Pb2MnHgO4 (P4/mmm)

Pb2MnHgO4 was modelled from Ba2MnHgO4 (P4/mmm; itself made from HgBa2CuO4 by substitution) by replacing Ba by Pb.

We optimised the atoms and lattice with plane-wave PBE in VASP, keeping the symmetry. We then ran the hybrid HSE06 (VASP) and r2SCAN (VASP) on the result. For comparison we relaxed it with the machine-learned potential PET-OMat-S.

Computing times, on virtual CPUs of a shared server
Method | k-points | One run
PBE (VASP) | 4×4×3 | 3.5 min on 8 CPUs
r2SCAN (VASP) | 4×4×3 | 19 min on 12 CPUs
HSE06 (VASP) | 3×3×1 | 15 min on 6 CPUs
PET-OMat-S | n/a | under 1 s on 1 CPU
One run is the wall time to compute the 16-atom cell from scratch, at fixed geometry with those k-points, plus any analysis of its bands, orbitals and charges, which differs between methods.

A machine-learned potential finds that this structure, once disturbed, distorts and gains at least 88 meV per atom. The HSE06 k-mesh misses a band edge, which was reached by a step of 0.22 eV along the PBE bands. Spin-orbit coupling is left out of the properties listed below, though the crystal holds Hg and Pb. The formation energy's elemental references include antiferromagnetic fcc Mn. Bulk Pb2MnHgO4 was computed with one antiparallel order, which can lower its symmetry. At its relaxed geometry under PBE, the parallel order ends about 90 meV per magnetic atom higher, and no other order was tried.

Tetragonal, P4/mmm (No. 123), with a = 3.763 Å, c = 10.289 Å
O 2g (0, 0, 0.3127), 2e (0, 1/2, 1/2)
Mn 1b (0, 0, 1/2)
Pb 2h (1/2, 1/2, 0.3099)
Hg 1a (0, 0, 0)

Mn has 6 O at 1.88 to 1.93 Å.

Property | Method and value
Band gap (eV) | PBE gives 0.28, HSE06 gives 1.31, r2SCAN gives 0.45
Formation energy (eV/atom) | PBE gives −1.109
Volume per atom (Å³) | PBE gives 18.21, PET-OMat-S gives 18.57

At 0 K, PET-OMat-S finds it unstable, with imaginary vibration at the zone centre (down to 253i cm⁻¹).